TaV5Rh2 (P-4m2)

The starting structure is a calculated one from the Open Quantum Materials Database.

How was it computed?
Our DFT code relaxed the cell in r2SCAN, with our DFT code's soft PAW datasets, plane waves to 500 eV, Gaussian smearing of 0.1 eV. A copy was also relaxed with PBEsol (our DFT code).

Computing times, on virtual CPUs of a shared Intel Xeon server
Method | k-points | One run
r2SCAN (our DFT code) | 7×7×7 | 67 s on 1 CPU
r2SCAN (GPAW) | 7×7×7 | not given
PBEsol (our DFT code) | 7×7×7 | 39 s on 1 CPU
OFR2 (VASP) | 7×7×7 | not given
r2SCAN+SOC (our DFT code) | 7×7×7 | 2.1 min on 2 CPUs
HSE06 (our DFT code) | 6×6×6 | 98 s on 4 CPUs
HSE03+SOC (our DFT code) | 6×6×6 | 5.1 min on 12 CPUs
One run is the wall time to compute the 8-atom cell from scratch, at fixed geometry with those k-points, plus any analysis of its bands, orbitals and charges, which differs between methods.

The resistivity is only the part that phonons cause in a perfect, ordered crystal, by the Boltzmann equation with harmonic phonons and no thermal expansion. In tests, half of 74 compounds measured 1.1 to 2 times r2SCAN's value, or 1.2 to 2.1 times PBEsol's, in part from their defects. A quarter measured more, carbides often several times as much, and a few about a third less than was computed. Spin-orbit coupling is left out, and can matter with Ta: in tests with Ta, W, Re, Ir and Pt, leaving it out put the resistivity 4 to 36% low. The mean over directions is the inverse of the mean conductivity, and is near a polycrystal's value.

Where are the atoms?
The crystal is tetragonal (P-4m2). Its primitive cell in extended XYZ format, in Å:
8
Lattice="4.8016 0 0 0 4.8016 0 0 0 4.8662" pbc="T T T"
V 0 0 2.433
V 1.207 2.401 1.234
V 2.401 3.595 3.632
V 3.595 2.401 1.234
V 2.401 1.207 3.632
Rh 0 2.401 3.628
Rh 2.401 0 1.239
Ta 0 0 0

What does the calculation predict?
Property | Method and value
Formation energy (eV/atom) | r2SCAN gives −0.334, PBEsol gives −0.307
Volume per atom (Å³) | r2SCAN gives 14.02, PBEsol gives 13.77
Resistivity from phonons at 300 K (mean over directions), in μΩ cm | PBEsol gives 33.0
Bulk modulus (GPa) | PBEsol gives 235

It has no band gap in r2SCAN, and the states at the Fermi level are mainly V d. It has none in HSE06 or HSE03+SOC either.

What is known of its stability?
At 0 K, PBEsol finds no imaginary vibration in a supercell of 216 atoms.